Relaxed structures: Pb2HfSnO6

Biaxial strain was applied to Pb2HfSnO6 in the (001) plane. Positive strain is tensile. Indices refer to the conventional cell of the ordered crystal (Pmm2). On the tetragonal axes of the simpler crystal in which Hf and Sn aren't told apart, (001) is of the type {001}. The atoms and the rest of the lattice relaxed, so that the only stress is the imposed one.

Pb2HfSnO6 (Pmm2), +1.2% biaxial strain in the (001) plane, relaxed in PBEsol (VASP):
{"group": "Pmm2", "cell": {"a": 4.146, "b": 8.245, "c": 4.119}, "sites": [["Hf", "1c", 0.5, 0, 0.4517], ["O", "1a", 0, 0, 0.5035], ["O", "1b", 0, 0.5, 0.5108], ["O", "1c", 0.5, 0, 0.9691], ["O", "1d", 0.5, 0.5, 0.9671], ["O", "2h", 0.5, 0.251, 0.5], ["Pb", "2g", 0, 0.2515, 0.8811], ["Sn", "1d", 0.5, 0.5, 0.4552]]}

Pb2HfSnO6 (Pmm2), +2.4% biaxial strain in the (001) plane, relaxed in PBEsol (VASP):
{"group": "Pmm2", "cell": {"a": 4.195, "b": 8.343, "c": 4.089}, "sites": [["Hf", "1c", 0.5, 0, 0.4556], ["O", "1a", 0, 0, 0.5024], ["O", "1b", 0, 0.5, 0.5112], ["O", "1c", 0.5, 0, 0.9702], ["O", "1d", 0.5, 0.5, 0.9682], ["O", "2h", 0.5, 0.2508, 0.5006], ["Pb", "2g", 0, 0.2514, 0.8762], ["Sn", "1d", 0.5, 0.5, 0.4583]]}

Pb2HfSnO6 (Pmm2), +3.6% biaxial strain in the (001) plane, relaxed in PBEsol (VASP):
{"group": "Pmm2", "cell": {"a": 4.244, "b": 8.44, "c": 4.064}, "sites": [["Hf", "1c", 0.5, 0, 0.459], ["O", "1a", 0, 0, 0.5022], ["O", "1b", 0, 0.5, 0.5122], ["O", "1c", 0.5, 0, 0.9714], ["O", "1d", 0.5, 0.5, 0.9695], ["O", "2h", 0.5, 0.2506, 0.5017], ["Pb", "2g", 0, 0.2513, 0.8704], ["Sn", "1d", 0.5, 0.5, 0.461]]}

Pb2HfSnO6 (Pmm2), +3.6% biaxial strain in the (001) plane, other dimensions held, relaxed in PBEsol (VASP):
{"group": "Pmm2", "cell": {"a": 4.244, "b": 8.44, "c": 4.155}, "sites": [["Hf", "1c", 0.5, 0, 0.4553], ["O", "1a", 0, 0, 0.5049], ["O", "1b", 0, 0.5, 0.5157], ["O", "1c", 0.5, 0, 0.9747], ["O", "1d", 0.5, 0.5, 0.9707], ["O", "2h", 0.5, 0.2505, 0.5044], ["Pb", "2g", 0, 0.2514, 0.8654], ["Sn", "1d", 0.5, 0.5, 0.4587]]}
